AuAg4In (C2/m)

The starting structure is a calculated one from the Alexandria database (agm005745883).

Method
The geometry is from r2SCAN (our DFT code, 500 eV cutoff) under symmetry constraints. Values from PBEsol (our DFT code) and the machine-learned potential PET-OMat-S follow a separate relaxation.

Computing times, on virtual CPUs of a shared AMD EPYC server
Method | k-points | One run
r2SCAN (our DFT code) | 10×10×7 | 2 min on 1 CPU
r2SCAN (VASP) | 10×10×7 | not given
PBEsol (our DFT code) | 10×10×7 | 78 s on 1 CPU
r2SCAN+SOC (our DFT code) | 10×10×7 | 72 s on 4 CPUs
r2SCAN-L (VASP) | 10×10×7 | not given
HSE06 (our DFT code) | 10×10×7 | 56 s on 12 CPUs
PET-OMat-S | n/a | under 1 s on 1 CPU
One run is the wall time to compute the 6-atom cell from scratch, at fixed geometry with those k-points, plus any analysis of its bands, orbitals and charges, which differs between methods.

The density of states is a broadened average over interpolated bands, and can be 20% or more from the value at the Fermi level itself.

Properties
Property | Method and value
Formation energy (eV/atom) | r2SCAN gives −0.075, PBEsol gives −0.077, PET-OMat-S gives −0.081
Volume per atom (Å³) | r2SCAN gives 18.00, PBEsol gives 17.40, PET-OMat-S gives 18.58
Bulk modulus (GPa) | PBEsol gives 118, PET-OMat-S gives 89
Density of states at E_F (states/eV per atom) | r2SCAN gives 0.29, PBEsol gives 0.30
Shear modulus (GPa) | PBEsol gives 29, PET-OMat-S gives 19
Debye temperature from elasticity (K) | PBEsol gives 202, PET-OMat-S gives 168
Highest phonon at Γ (cm⁻¹) | PBEsol gives 162, PET-OMat-S gives 144

It has no band gap in r2SCAN. It has none in HSE06 either.

Stability
At 0 K, PBEsol finds no imaginary vibration at the zone centre.

Structure
The crystal is monoclinic (C2/m). Its primitive cell in extended XYZ format, in Å:
6
Lattice="4.6004 -2.1288 0.0329 4.6004 2.1288 0.0329 -1.8061 0 5.4999" pbc="T T T"
Ag 2.762 0 0.925
Ag 4.632 0 4.641
Ag 1.856 0 3.702
Ag 5.538 0 1.864
In -0.903 0 2.75
Au 0 0 0